Computed properties of Sn2AlNbO6 (Pmm2)

Sn2AlNbO6 was modelled from Pb2AlNbO6 (Pmm2; itself made from PbTiO3 by substitution) by replacing Pb by Sn.

How was it computed?
The geometry is from HSE06 (our DFT code, 420 eV cutoff) under symmetry constraints. Values from r2SCAN (our DFT code) and r2SCAN+rVV10 (our DFT code) follow a separate relaxation.

Computing times, on virtual CPUs of a shared AMD EPYC server
Method | k-points | One run
HSE06 (our DFT code) | 7×3×6 | 2 min on 2 CPUs
HSE06 (VASP) | 4×2×4 | not given
r2SCAN (our DFT code) | 7×3×6 | 46 s on 1 CPU
r2SCAN+rVV10 (our DFT code) | 7×3×6 | 27 s on 1 CPU
SCAN+rVV10 (VASP) | 7×3×6 | not given
HSE12 (our DFT code) | 4×2×4 | 62 s on 1 CPU
One run is the wall time to compute the 10-atom cell from scratch, at fixed geometry with those k-points, plus any analysis of its bands, orbitals and charges, which differs between methods. Semilocal runs correct the energies, forces and stresses of HSE06 (VASP) for a coarse k-mesh, and a single run's time leaves them out.

A machine-learned potential finds that this structure, once disturbed, distorts and gains at least 11 meV per atom.

Where are the atoms?
The crystal is orthorhombic (Pmm2). Its primitive cell in POSCAR format:
Sn2AlNbO6
1.0
3.7579 0 0
0 7.6061 0
0 0 4.4909
O Al Nb Sn
6 1 1 2
Direct
0.5 0.7567 0.5142
0 0 0.5216
0.5 0 0.0073
0.5 0.2433 0.5142
0 0.5 0.5273
0.5 0.5 0.0194
0.5 0 0.4021
0.5 0.5 0.4096
0 0.7862 0.852
0 0.2138 0.852

Nb has 5 O at 1.75 to 2.01 Å; Al has 5 O at 1.77 to 1.95 Å; Sn has 6 O at 2.20 to 2.62 Å.

What is known of its stability?
At 0 K, PBEsol in our DFT code finds it unstable, with imaginary vibration at the zone centre (down to 107i cm⁻¹).

What does the calculation predict?
Property | Method and value
Band gap (eV) | HSE06 gives 2.06, r2SCAN gives 1.29, r2SCAN+rVV10 gives 1.29
Formation energy (eV/atom) | HSE06 gives −2.098, r2SCAN gives −2.255, r2SCAN+rVV10 gives −2.318
Volume per atom (Å³) | HSE06 gives 12.84, r2SCAN gives 12.78, r2SCAN+rVV10 gives 12.49

In HSE06 the gap is indirect; the valence edge is mainly O p and Sn s; the conduction edge is mainly Nb d. The machine-learned potential SevenNet-0 has no result, as it relaxes the parent to another structure.